Relaxed structures: NbPd8

The outermost plane of Pd on both faces of a (100) film of NbPd8 was replaced by Ni, Ag or Pt. The film has 18 atoms in its cell. They relaxed, at the in-plane lattice that an earlier step gave it.

A (100) film of NbPd8, about 8 Å thick ({110} on the underlying cubic axes), relaxed in PBEsol:
18
Lattice="8.2388 0 0 0 3.9014 0 0 0 19.9176" pbc="T T F"
Pd 0 0 6.639
Pd 2.774 0 6.566
Pd 5.465 0 6.566
Pd 1.4 1.951 7.892
Nb 4.119 1.951 7.907
Pd 6.839 1.951 7.892
Pd 2.764 0 9.226
Pd 5.475 0 9.226
Pd 0 0 9.333
Pd 4.119 1.951 10.585
Pd 1.355 1.951 10.692
Pd 6.883 1.951 10.692
Nb 0 0 12.01
Pd 2.72 0 12.026
Pd 5.519 0 12.026
Pd 4.119 1.951 13.279
Pd 1.346 1.951 13.351
Pd 6.893 1.951 13.351

A (100) film of NbPd8, about 8 Å thick ({110} on the underlying cubic axes), relaxed in r2SCAN:
18
Lattice="8.2388 0 0 0 3.9014 0 0 0 19.9176" pbc="T T F"
Pd 2.777 0 6.509
Pd 5.462 0 6.509
Pd 0 0 6.579
Pd 1.404 1.951 7.86
Nb 4.119 1.951 7.888
Pd 6.835 1.951 7.86
Pd 2.764 0 9.207
Pd 5.475 0 9.207
Pd 0 0 9.323
Pd 4.119 1.951 10.595
Pd 1.356 1.951 10.711
Pd 6.883 1.951 10.711
Nb 0 0 12.029
Pd 2.715 0 12.058
Pd 5.524 0 12.058
Pd 4.119 1.951 13.338
Pd 1.342 1.951 13.409
Pd 6.897 1.951 13.409

A (100) film of NbPd8, about 8 Å thick ({110} on the underlying cubic axes), with Ni for the outermost Pd, spin-polarized, relaxed in PBEsol:
18
Lattice="8.2388 0 0 0 3.9014 0 0 0 19.7858" pbc="T T F"
Ni 2.873 0 6.72
Ni 5.366 0 6.72
Ni 0 0 6.76
Pd 1.407 1.951 7.728
Pd 6.832 1.951 7.728
Nb 4.119 1.951 7.85
Pd 0 0 9.213
Pd 2.755 0 9.201
Pd 5.484 0 9.201
Pd 1.365 1.951 10.585
Pd 4.119 1.951 10.573
Pd 6.874 1.951 10.585
Nb 0 0 11.936
Pd 2.713 0 12.058
Pd 5.526 0 12.058
Ni 4.119 1.951 13.026
Ni 1.247 1.951 13.066
Ni 6.992 1.951 13.066

A (100) film of NbPd8, about 8 Å thick ({110} on the underlying cubic axes), with Ni for the outermost Pd, spin-polarized, relaxed in r2SCAN (doubtful):
18
Lattice="8.2388 0 0 0 3.9014 0 0 0 19.7858" pbc="T T F"
Ni 0 0 6.702
Ni 2.871 0 6.674
Ni 5.368 0 6.674
Pd 1.413 1.951 7.674
Pd 6.826 1.951 7.674
Nb 4.119 1.951 7.803
Pd 0 0 9.182
Pd 2.756 0 9.179
Pd 5.483 0 9.179
Pd 1.364 1.951 10.607
Pd 4.119 1.951 10.603
Pd 6.875 1.951 10.607
Nb 0 0 11.983
Pd 2.707 0 12.111
Pd 5.532 0 12.111
Ni 1.248 1.951 13.112
Ni 4.119 1.951 13.083
Ni 6.99 1.951 13.112

A (100) film of NbPd8, about 8 Å thick ({110} on the underlying cubic axes), with Ag for the outermost Pd, relaxed in PBEsol:
18
Lattice="8.2388 0 0 0 3.9014 0 0 0 19.7858" pbc="T T F"
Ag 2.764 0 6.32
Ag 5.474 0 6.32
Ag 0 0 6.408
Pd 1.45 1.951 7.784
Pd 6.789 1.951 7.784
Nb 4.119 1.951 8.013
Pd 0 0 9.18
Pd 2.769 0 9.159
Pd 5.47 0 9.159
Pd 1.351 1.951 10.627
Pd 4.119 1.951 10.606
Pd 6.888 1.951 10.627
Nb 0 0 11.773
Pd 2.67 0 12.002
Pd 5.569 0 12.002
Ag 4.119 1.951 13.378
Ag 1.355 1.951 13.466
Ag 6.884 1.951 13.466

A (100) film of NbPd8, about 8 Å thick ({110} on the underlying cubic axes), with Ag for the outermost Pd, relaxed in r2SCAN:
18
Lattice="8.2388 0 0 0 3.9014 0 0 0 19.7858" pbc="T T F"
Ag 2.769 0 6.233
Ag 5.47 0 6.233
Ag 0 0 6.334
Pd 1.459 1.951 7.734
Pd 6.779 1.951 7.734
Nb 4.119 1.951 8.004
Pd 2.766 0 9.142
Pd 5.473 0 9.142
Pd 0 0 9.16
Pd 1.354 1.951 10.644
Pd 4.119 1.951 10.626
Pd 6.885 1.951 10.644
Nb 0 0 11.782
Pd 2.66 0 12.052
Pd 5.579 0 12.052
Ag 4.119 1.951 13.452
Ag 1.351 1.951 13.552
Ag 6.888 1.951 13.552

A (100) film of NbPd8, about 8 Å thick ({110} on the underlying cubic axes), with Pt for the outermost Pd, relaxed in PBEsol:
18
Lattice="8.2388 0 0 0 3.9014 0 0 0 19.7858" pbc="T T F"
Pt 2.773 0 6.501
Pt 5.466 0 6.501
Pt 0 0 6.607
Nb 4.119 1.951 7.693
Pd 1.38 1.951 7.83
Pd 6.859 1.951 7.83
Pd 2.755 0 9.174
Pd 5.484 0 9.174
Pd 0 0 9.32
Pd 4.119 1.951 10.466
Pd 1.365 1.951 10.612
Pd 6.874 1.951 10.612
Pd 2.739 0 11.956
Pd 5.499 0 11.956
Nb 0 0 12.093
Pt 4.119 1.951 13.179
Pt 1.347 1.951 13.284
Pt 6.892 1.951 13.284

A (100) film of NbPd8, about 8 Å thick ({110} on the underlying cubic axes), with Pt for the outermost Pd, relaxed in r2SCAN:
18
Lattice="8.2388 0 0 0 3.9014 0 0 0 19.7858" pbc="T T F"
Pt 2.773 0 6.437
Pt 5.466 0 6.437
Pt 0 0 6.564
Nb 4.119 1.951 7.631
Pd 1.381 1.951 7.809
Pd 6.858 1.951 7.809
Pd 2.753 0 9.149
Pd 5.486 0 9.149
Pd 0 0 9.329
Pd 4.119 1.951 10.457
Pd 1.367 1.951 10.637
Pd 6.872 1.951 10.637
Pd 2.738 0 11.977
Pd 5.501 0 11.977
Nb 0 0 12.155
Pt 4.119 1.951 13.222
Pt 1.347 1.951 13.349
Pt 6.892 1.951 13.349
